Computed properties of Co4Cu3NiP4 (I-42m)

Co4Cu3NiP4 was modelled from RhNiP (P4/nmm) by replacing Rh by Co, then replacing 75% of the Ni by Cu in an ordered pattern.

Method
VASP relaxed the cell in r2SCAN, with PBE PAW potentials (P, Co, Ni, Cu), a 500 eV cutoff, Gaussian smearing of 0.1 eV. That geometry also served for vdW-DF2 (VASP). A copy was also relaxed with PBEsol (VASP) and the machine-learned potential PET-OMat-S.

Computing times, on virtual CPUs of a shared Intel Xeon server
Method | k-points | One run
r2SCAN (VASP) | 7×7×7 | not given
r2SCAN (GPAW) | 7×7×7 | 9 min on 8 CPUs
PBEsol (VASP) | 7×7×7 | not given
vdW-DF2 (VASP) | 7×7×7 | not given
PET-OMat-S | n/a | under 1 s on 1 CPU
One run is the wall time to compute the 12-atom cell from scratch, at fixed geometry with those k-points, plus any analysis of its bands, orbitals and charges, which differs between methods.

The properties listed below are for a state with no moment on Co or Ni. The formation energy's elemental references include orthorhombic P. vdW-DF2 is the second nonlocal van der Waals functional, made for molecules. The density of states is a broadened average over interpolated bands, and can be 20% or more from the value at the Fermi level itself.

Structure
data_Co4Cu3NiP4
_symmetry_space_group_name_H-M 'I-42m'
_symmetry_Int_Tables_number 121
_cell_length_a 4.74
_cell_length_b 4.74
_cell_length_c 11.905
_cell_angle_alpha 90
_cell_angle_beta 90
_cell_angle_gamma 90
loop_
_atom_site_label
_atom_site_fract_x
_atom_site_fract_y
_atom_site_fract_z
P1 0.2395 0.2395 0.1394
Ni1 0 0 0
Cu1 0 0 0.5
Cu2 0 0.5 0
Co1 0.2476 0.2476 0.3162

Properties
Property | Method and value
Formation energy (eV/atom) | r2SCAN gives −0.175, PBEsol gives −0.302, PET-OMat-S gives −0.224
Volume per atom (Å³) | r2SCAN gives 11.15, PBEsol gives 10.98, PET-OMat-S gives 11.37
Bulk modulus (GPa) | PET-OMat-S gives 181
Density of states within 0.4 eV of E_F (states/eV per atom) | r2SCAN gives 0.49, PBEsol gives 0.53, vdW-DF2 gives 0.53

It has no band gap in r2SCAN, and the states at the Fermi level are mainly Co d.

Stability
At 0 K, PET-OMat-S finds no imaginary vibration in a supercell of 48 atoms. Its r2SCAN energy of mixing from CoNiP and CoCuP in the P4/nmm structure is +3 meV/atom.